Relaxed structures: Hf2PdH2

Films of Hf2PdH2 with (101) faces were cut to different thicknesses. Each has the bulk's composition, and bare surfaces. The in-plane lattice was held at the bulk's, and all atoms relaxed.

The (101) surface of Hf2PdH2 (I4/mmm), 6.1 Å film, relaxed in r2SCAN:
10
Lattice="3.2071 0 0 -1.6035 6.2716 0 0 0 18.2366" pbc="T T F"
H 0 2.504 6.571
Hf 1.604 1.242 6.66
Pd 1.604 5.69 7.818
H 1.604 2.169 8.328
Hf 0 3.425 8.428
Hf 1.604 0.524 9.808
H 0 1.78 9.908
Pd 1.604 4.53 10.419
Hf 0 2.707 11.577
H 1.604 1.444 11.665

The (101) surface of Hf2PdH2 (I4/mmm), 6.1 Å film, relaxed in PBEsol:
10
Lattice="3.1518 0 0 -1.5759 6.3422 0 0 0 18.2366" pbc="T T F"
H 0 2.555 6.611
Hf 1.576 1.26 6.697
Pd 1.576 5.728 7.809
H 1.576 2.179 8.371
Hf 0 3.472 8.455
Hf 1.576 0.521 9.781
H 0 1.814 9.866
Pd 1.576 4.607 10.428
Hf 0 2.732 11.54
H 1.576 1.438 11.626

The (101) surface of Hf2PdH2 (I4/mmm), 9.2 Å film, relaxed in r2SCAN:
15
Lattice="3.2071 0 0 -1.6035 6.2716 0 0 0 21.2895" pbc="T T F"
Hf 1.604 1.328 6.627
H 0 2.592 6.654
Pd 1.604 5.672 7.723
H 1.604 2.25 8.314
Hf 0 3.494 8.512
Hf 1.604 0.544 9.599
H 0 1.828 9.842
Pd 1.604 4.723 10.645
H 1.604 1.346 11.447
Hf 0 2.63 11.691
Hf 0 5.952 12.778
H 0 0.924 12.975
Pd 1.604 3.774 13.567
H 1.604 0.582 14.635
Hf 0 1.846 14.663

The (101) surface of Hf2PdH2 (I4/mmm), 9.2 Å film, relaxed in PBEsol:
15
Lattice="3.1518 0 0 -1.5759 6.3422 0 0 0 21.2895" pbc="T T F"
Hf 1.576 1.307 6.689
H 0 2.604 6.719
Pd 1.576 5.677 7.737
H 1.576 2.244 8.37
Hf 0 3.514 8.564
Hf 1.576 0.538 9.604
H 0 1.845 9.849
Pd 1.576 4.776 10.645
H 1.576 1.365 11.44
Hf 0 2.672 11.685
Hf 0 6.038 12.726
H 0 0.965 12.92
Pd 1.576 3.875 13.553
H 1.576 0.605 14.57
Hf 0 1.903 14.601

The (101) surface of Hf2PdH2 (I4/mmm), 12.2 Å film, relaxed in r2SCAN:
20
Lattice="3.2071 0 0 -1.6035 6.2716 0 0 0 24.3424" pbc="T T F"
Hf 1.604 1.341 6.633
H 0 2.615 6.644
Pd 1.604 5.689 7.718
H 1.604 2.296 8.296
Hf 0 3.54 8.493
Hf 1.604 0.62 9.581
H 0 1.896 9.87
Pd 1.604 4.658 10.571
H 1.604 1.434 11.443
Hf 0 2.687 11.756
Hf 0 5.984 12.586
H 0 0.966 12.899
Pd 1.604 4.013 13.771
H 1.604 0.504 14.472
Hf 0 1.78 14.761
Hf 0 5.131 15.85
H 0 0.103 16.047
Pd 1.604 2.982 16.625
Hf 0 1.059 17.709
H 0 6.057 17.698

The (101) surface of Hf2PdH2 (I4/mmm), 12.2 Å film, relaxed in PBEsol:
20
Lattice="3.1518 0 0 -1.5759 6.3422 0 0 0 24.3424" pbc="T T F"
Hf 1.576 1.326 6.725
H 0 2.625 6.735
Pd 1.576 5.675 7.746
H 1.576 2.279 8.391
Hf 0 3.541 8.579
Hf 1.576 0.578 9.602
H 0 1.888 9.895
Pd 1.576 4.705 10.636
H 1.576 1.433 11.445
Hf 0 2.697 11.762
Hf 0 6.071 12.58
H 0 0.993 12.897
Pd 1.576 4.064 13.706
H 1.576 0.538 14.447
Hf 0 1.849 14.74
Hf 0 5.227 15.763
H 0 0.148 15.952
Pd 1.576 3.094 16.596
Hf 0 1.1 17.617
H 0 6.143 17.607
